Tetragonal MnAuSb from first principles

MnAuSb was modelled from LiAuSb (F-43m) by rearranging the Li and Au atoms into a pattern of space group P4/nmm, then replacing Li by Mn.

We optimised the atoms and lattice with plane-wave LDA in VASP, keeping the symmetry. For comparison we relaxed it with the machine-learned potential MACE-MPA-0 and r2SCAN+rVV10 (our DFT code).

Computing times, on virtual CPUs of a shared Intel Xeon (Granite Rapids) server
Method | k-points | One run
LDA (VASP) | 9×9×7 | not given
r2SCAN+rVV10 (our DFT code) | 9×9×7 | 2.5 min on 2 CPUs
MACE-MPA-0 | n/a | under 1 s on 1 CPU
One run is the wall time to compute the 6-atom cell from scratch, at fixed geometry with those k-points, plus any analysis of its bands, orbitals and charges, which differs between methods.

A machine-learned potential finds that this structure, once disturbed, distorts and gains at least 185 meV per atom. The density of states is a broadened average over interpolated bands, and can be 20% or more from the value at the Fermi level itself. The formation energy's elemental references include antiferromagnetic fcc Mn. Bulk MnAuSb was computed with parallel spins. At its relaxed geometry under LDA, the lower of two antiparallel starts ends about 75 meV per magnetic atom lower, so the moment, gap and stability given are not the ground state's.

The crystal is tetragonal (P4/nmm). Its primitive cell in extended XYZ format, in Å:
6
Lattice="2.3046 -3.2592 -2.3046 2.3046 3.2592 -2.3046 3.8385 0 3.8385" pbc="T T T"
Mn 0 0 0
Mn 2.305 0 -2.305
Au 4.224 0 -0.385
Au 1.919 0 1.919
Sb 1.926 -1.63 -0.378
Sb 4.217 1.63 1.912

Formation energy (eV/atom): LDA gives 0.383, MACE-MPA-0 gives 0.176
Spin moment per atom (μB): LDA gives 0.85, r2SCAN+rVV10 gives 1.48
Volume per atom (Å³): LDA gives 19.22, MACE-MPA-0 gives 22.49
Density of states at E_F (states/eV per atom): LDA gives 0.67, r2SCAN+rVV10 gives 0.46

It has no band gap in LDA, and the states at the Fermi level are mainly Mn d.

A sample of this composition has been made, with a cell that fits F-43m (quoted by Özdoğan et al., 2008).

At 0 K, MACE-MPA-0 finds it unstable, with imaginary vibration at the zone centre (down to 43i cm⁻¹). In LDA it is unstable against its elements.